Relaxed structures: CuAlSSe

In strained CuAlSSe, one Se atom in 9 was replaced by As, Br or Sb. All runs used one cell of 36 atoms, in which the atoms and the lattice normal to the strained plane relaxed.

As substituting for Se in CuAlSSe (Cm), under -2.25% of biaxial strain in the (11-20) plane (on the ordered crystal's own axes), 1 in 9, relaxed in PBE:
36
Lattice="5.5667 3.1033 5.8913 5.5667 3.1033 -5.8913 -8.8159 6.2053 0" pbc="T T T"
Se 4.459 3.847 -3.928
Al -1.91 6.29 -3.918
S 0.168 7.009 -3.926
Cu -0.25 9.224 -3.94
Al -0.846 3.18 -1.977
S 1.228 3.891 -1.963
Cu 0.827 6.111 -1.963
Cu 7.456 6.112 -1.957
Se -3.262 6.963 -1.97
Se 3.368 6.967 -1.958
S -0.917 10.102 -1.981
Al 5.785 3.239 -1.869
Cu 2.031 3.058 0
As 4.352 3.818 0
Se -2.191 3.861 0
Al 4.749 6.191 0
Al -8.578 6.302 0
Al -1.915 6.306 0
S -6.501 7.003 0
S 0.167 7.011 0
S 6.802 7.024 0
Cu -0.292 9.227 0
Cu 6.388 9.233 0
Se 2.293 10.056 0
Al 5.785 3.239 1.869
Al -0.846 3.18 1.977
S 1.228 3.891 1.963
Cu 0.827 6.111 1.963
Cu 7.456 6.112 1.957
Se -3.262 6.963 1.97
Se 3.368 6.967 1.958
S -0.917 10.102 1.981
Se 4.459 3.847 3.928
Al -1.91 6.29 3.918
S 0.168 7.009 3.926
Cu -0.25 9.224 3.94

Br substituting for Se in CuAlSSe (Cm), under -2.25% of biaxial strain in the (11-20) plane (on the ordered crystal's own axes), 1 in 9, relaxed in PBE:
36
Lattice="5.5667 3.1033 5.949 5.5667 3.1033 -5.949 -8.8159 6.2053 0" pbc="T T T"
Al -1.908 6.254 -4.031
Cu -0.291 9.218 -3.954
Se 4.454 3.833 -3.942
S 0.159 7.002 -3.941
Al -2.913 9.322 -2.079
Al -0.838 3.187 -1.967
S 1.24 3.887 -1.969
Cu 0.813 6.109 -1.98
Cu 7.452 6.101 -2.022
Se -3.264 6.92 -1.997
Se 3.344 6.923 -2.038
S -0.886 10.1 -1.967
Cu 1.604 2.881 0
Se -2.219 3.827 0
Br 4.627 3.795 0
Al -8.585 6.303 0
Al -1.915 6.276 0
S 6.909 6.912 0
S -6.494 6.963 0
S 0.158 6.975 0
Al 4.74 7.275 0
Cu -0.224 9.199 0
Cu 6.314 9.189 0
Se 2.243 10.07 0
Al -0.838 3.187 1.967
S 1.24 3.887 1.969
Cu 0.813 6.109 1.98
Cu 7.452 6.101 2.022
Se -3.264 6.92 1.997
Se 3.344 6.923 2.038
S -0.886 10.1 1.967
Al -2.913 9.322 2.079
Se 4.454 3.833 3.942
S 0.159 7.002 3.941
Al -1.908 6.254 4.031
Cu -0.291 9.218 3.954

Sb substituting for Se in CuAlSSe (Cm), under -2.25% of biaxial strain in the (11-20) plane (on the ordered crystal's own axes), 1 in 9, relaxed in PBE:
36
Lattice="5.5667 3.1033 5.9376 5.5667 3.1033 -5.9376 -8.8159 6.2053 0" pbc="T T T"
Se 4.461 3.838 -3.971
S 0.177 7.007 -3.957
Cu -0.236 9.227 -3.975
Al -1.903 6.291 -3.949
Al -0.882 3.174 -1.991
S 1.186 3.888 -1.998
Cu 0.827 6.121 -1.977
Cu 7.457 6.115 -1.973
Se -3.232 6.952 -1.996
Se 3.357 6.984 -1.973
Al -2.959 9.424 -1.97
S -0.856 10.112 -2.002
Cu 1.817 2.991 0
Sb 4.27 3.78 0
Se -2.201 3.872 0
Al -8.605 6.295 0
Al -1.903 6.316 0
Al 4.765 6.3 0
S -6.521 6.965 0
S 0.18 7.012 0
S 6.848 7.045 0
Cu -0.259 9.239 0
Cu 6.389 9.249 0
Se 2.306 10.045 0
Al -0.882 3.174 1.991
S 1.186 3.888 1.998
Cu 0.827 6.121 1.977
Cu 7.457 6.115 1.973
Se -3.232 6.952 1.996
Se 3.357 6.984 1.973
Al -2.959 9.424 1.97
S -0.856 10.112 2.002
Al -1.903 6.291 3.949
Se 4.461 3.838 3.971
S 0.177 7.007 3.957
Cu -0.236 9.227 3.975
